Relaxed structures: Mg5In

In Mg5In, one Mg atom in 50 (site 5 of 5) was replaced by Zn or Au. All runs used one cell of 60 atoms, in which the atoms and the lattice relaxed.

Mg5In (C2), relaxed in r2SCAN:
{"group": "C2", "cell": {"a": 3.241, "b": 16.317, "c": 5.123, "beta": 90.25}, "sites": [["In", "2b", 0, 0.5515, 0.5], ["Mg", "2a", 0, 0.3292, 0], ["Mg", "2a", 0, 0.6641, 0], ["Mg", "2a", 0, 0.9974, 0], ["Mg", "2b", 0, 0.2166, 0.5], ["Mg", "2b", 0, 0.8844, 0.5]]}

Mg5In (C2), relaxed in PBEsol:
{"group": "C2", "cell": {"a": 3.231, "b": 16.274, "c": 5.125, "beta": 90.24}, "sites": [["In", "2b", 0, 0.5516, 0.5], ["Mg", "2a", 0, 0.3294, 0], ["Mg", "2a", 0, 0.6638, 0], ["Mg", "2a", 0, 0.9973, 0], ["Mg", "2b", 0, 0.2166, 0.5], ["Mg", "2b", 0, 0.8845, 0.5]]}

Zn substituting for Mg (site 5 of 5) in Mg5In (C2), 1 in 50, relaxed in r2SCAN:
{"group": "C2", "cell": {"a": 16.155, "b": 16.338, "c": 12.055, "beta": 122.23}, "sites": [["In", "2a", 0, 0.5487, 0], ["In", "2b", 0, 0.5481, 0.5], ["In", "4c", 0.0998, 0.0483, 0.4975], ["In", "4c", 0.1004, 0.0474, 0.9998], ["In", "4c", 0.1997, 0.548, 0.0002], ["In", "4c", 0.202, 0.5485, 0.503], ["Mg", "2a", 0, 0.8824, 0], ["Mg", "2b", 0, 0.2156, 0.5], ["Mg", "2b", 0, 0.8832, 0.5], ["Mg", "4c", 0.0001, 0.2707, 0.2454], ["Mg", "4c", 0.0002, 0.936, 0.7507], ["Mg", "4c", 0.0004, 0.6029, 0.2508], ["Mg", "4c", 0.0948, 0.1066, 0.2371], ["Mg", "4c", 0.098, 0.3825, 0], ["Mg", "4c", 0.0996, 0.4354, 0.7504], ["Mg", "4c", 0.1, 0.3827, 0.4998], ["Mg", "4c", 0.1001, 0.1021, 0.7491], ["Mg", "4c", 0.1004, 0.7707, 0.2505], ["Mg", "4c", 0.1005, 0.4372, 0.2512], ["Mg", "4c", 0.1007, 0.7156, 0.501], ["Mg", "4c", 0.1009, 0.715, 0.0002], ["Mg", "4c", 0.1013, 0.7705, 0.7508], ["Mg", "4c", 0.1949, 0.2139, 0.9996], ["Mg", "4c", 0.1961, 0.2707, 0.2452], ["Mg", "4c", 0.1985, 0.2149, 0.4967], ["Mg", "4c", 0.1991, 0.2704, 0.7499], ["Mg", "4c", 0.1996, 0.9361, 0.2493], ["Mg", "4c", 0.1998, 0.6022, 0.7503], ["Mg", "4c", 0.2003, 0.8825, 0.5005], ["Mg", "4c", 0.2006, 0.9355, 0.7502], ["Mg", "4c", 0.2006, 0.6029, 0.2514], ["Mg", "4c", 0.2018, 0.8817, 0.0002], ["Zn", "2a", 0, 0.2281, 0]]}

Zn substituting for Mg (site 5 of 5) in Mg5In (C2), 1 in 50, relaxed in PBEsol:
{"group": "C2", "cell": {"a": 16.109, "b": 16.29, "c": 12.048, "beta": 122.14}, "sites": [["In", "2a", 0, 0.5485, 0], ["In", "2b", 0, 0.5482, 0.5], ["In", "4c", 0.0998, 0.0482, 0.4975], ["In", "4c", 0.1003, 0.0477, 0.9998], ["In", "4c", 0.1996, 0.5479, 0.0002], ["In", "4c", 0.2019, 0.5485, 0.5029], ["Mg", "2a", 0, 0.8825, 0], ["Mg", "2b", 0, 0.2155, 0.5], ["Mg", "2b", 0, 0.8833, 0.5], ["Mg", "4c", 0.0001, 0.2704, 0.2454], ["Mg", "4c", 0.0002, 0.9362, 0.7508], ["Mg", "4c", 0.0004, 0.603, 0.2508], ["Mg", "4c", 0.0949, 0.1065, 0.2376], ["Mg", "4c", 0.0978, 0.3822, 0], ["Mg", "4c", 0.0995, 0.4357, 0.7505], ["Mg", "4c", 0.1, 0.3828, 0.4999], ["Mg", "4c", 0.1001, 0.1023, 0.7492], ["Mg", "4c", 0.1004, 0.4374, 0.2512], ["Mg", "4c", 0.1004, 0.7705, 0.2505], ["Mg", "4c", 0.1007, 0.7156, 0.501], ["Mg", "4c", 0.1009, 0.715, 0.0002], ["Mg", "4c", 0.1013, 0.7703, 0.7508], ["Mg", "4c", 0.195, 0.2139, 0.9996], ["Mg", "4c", 0.196, 0.2705, 0.2452], ["Mg", "4c", 0.1983, 0.2148, 0.4966], ["Mg", "4c", 0.199, 0.2702, 0.75], ["Mg", "4c", 0.1996, 0.9364, 0.2492], ["Mg", "4c", 0.1998, 0.6024, 0.7503], ["Mg", "4c", 0.2003, 0.8826, 0.5003], ["Mg", "4c", 0.2006, 0.603, 0.2514], ["Mg", "4c", 0.2007, 0.9358, 0.7502], ["Mg", "4c", 0.2018, 0.8819, 0.0001], ["Zn", "2a", 0, 0.2261, 0]]}

Au substituting for Mg (site 5 of 5) in Mg5In (C2), 1 in 50, relaxed in r2SCAN:
{"group": "C2", "cell": {"a": 16.056, "b": 16.445, "c": 12.017, "beta": 122.14}, "sites": [["Au", "2a", 0, 0.2432, 0], ["In", "2a", 0, 0.5495, 0], ["In", "2b", 0, 0.5477, 0.5], ["In", "4c", 0.0998, 0.048, 0.495], ["In", "4c", 0.1042, 0.039, 0.9994], ["In", "4c", 0.2, 0.5479, 0.0007], ["In", "4c", 0.2044, 0.5488, 0.5063], ["Mg", "2a", 0, 0.8789, 0], ["Mg", "2b", 0, 0.2151, 0.5], ["Mg", "2b", 0, 0.8828, 0.5], ["Mg", "4c", 0.0002, 0.2731, 0.2441], ["Mg", "4c", 0.0005, 0.9355, 0.2498], ["Mg", "4c", 0.0008, 0.6033, 0.252], ["Mg", "4c", 0.0871, 0.1121, 0.2178], ["Mg", "4c", 0.0975, 0.3843, 0], ["Mg", "4c", 0.0992, 0.102, 0.7478], ["Mg", "4c", 0.0997, 0.4361, 0.7501], ["Mg", "4c", 0.1003, 0.382, 0.4998], ["Mg", "4c", 0.1009, 0.7702, 0.2511], ["Mg", "4c", 0.1011, 0.7153, 0.5016], ["Mg", "4c", 0.1012, 0.4395, 0.2533], ["Mg", "4c", 0.1022, 0.7133, 0.0004], ["Mg", "4c", 0.1025, 0.77, 0.7515], ["Mg", "4c", 0.1866, 0.2112, 0.9991], ["Mg", "4c", 0.1947, 0.2731, 0.2435], ["Mg", "4c", 0.1969, 0.2136, 0.4935], ["Mg", "4c", 0.1981, 0.2698, 0.7501], ["Mg", "4c", 0.1994, 0.9358, 0.2495], ["Mg", "4c", 0.2001, 0.6023, 0.7502], ["Mg", "4c", 0.2001, 0.9362, 0.7498], ["Mg", "4c", 0.2007, 0.8817, 0.501], ["Mg", "4c", 0.2017, 0.6034, 0.2534], ["Mg", "4c", 0.2041, 0.8779, 0.0003]]}

Au substituting for Mg (site 5 of 5) in Mg5In (C2), 1 in 50, relaxed in PBEsol:
{"group": "C2", "cell": {"a": 15.959, "b": 16.426, "c": 12.014, "beta": 121.96}, "sites": [["Au", "2a", 0, 0.2417, 0], ["In", "2a", 0, 0.5494, 0], ["In", "2b", 0, 0.5475, 0.5], ["In", "4c", 0.0997, 0.0479, 0.4949], ["In", "4c", 0.104, 0.0388, 0.9996], ["In", "4c", 0.2002, 0.5478, 0.0007], ["In", "4c", 0.2044, 0.5487, 0.5066], ["Mg", "2a", 0, 0.8785, 0], ["Mg", "2b", 0, 0.215, 0.5], ["Mg", "2b", 0, 0.8826, 0.5], ["Mg", "4c", 0.0002, 0.2732, 0.244], ["Mg", "4c", 0.0005, 0.9358, 0.2497], ["Mg", "4c", 0.0008, 0.6036, 0.2519], ["Mg", "4c", 0.0868, 0.1125, 0.217], ["Mg", "4c", 0.0973, 0.3842, 0], ["Mg", "4c", 0.099, 0.1023, 0.7478], ["Mg", "4c", 0.0998, 0.4364, 0.7503], ["Mg", "4c", 0.1002, 0.3819, 0.4999], ["Mg", "4c", 0.1009, 0.7702, 0.2512], ["Mg", "4c", 0.1011, 0.7152, 0.5016], ["Mg", "4c", 0.1013, 0.44, 0.2534], ["Mg", "4c", 0.1024, 0.7131, 0.0005], ["Mg", "4c", 0.1027, 0.7699, 0.7517], ["Mg", "4c", 0.1858, 0.2108, 0.9991], ["Mg", "4c", 0.1946, 0.2732, 0.2433], ["Mg", "4c", 0.1967, 0.2134, 0.4928], ["Mg", "4c", 0.1981, 0.2697, 0.75], ["Mg", "4c", 0.1993, 0.936, 0.2495], ["Mg", "4c", 0.2001, 0.9366, 0.7498], ["Mg", "4c", 0.2002, 0.6026, 0.7502], ["Mg", "4c", 0.2006, 0.8817, 0.5009], ["Mg", "4c", 0.2018, 0.6037, 0.2535], ["Mg", "4c", 0.2043, 0.8776, 0.0003]]}
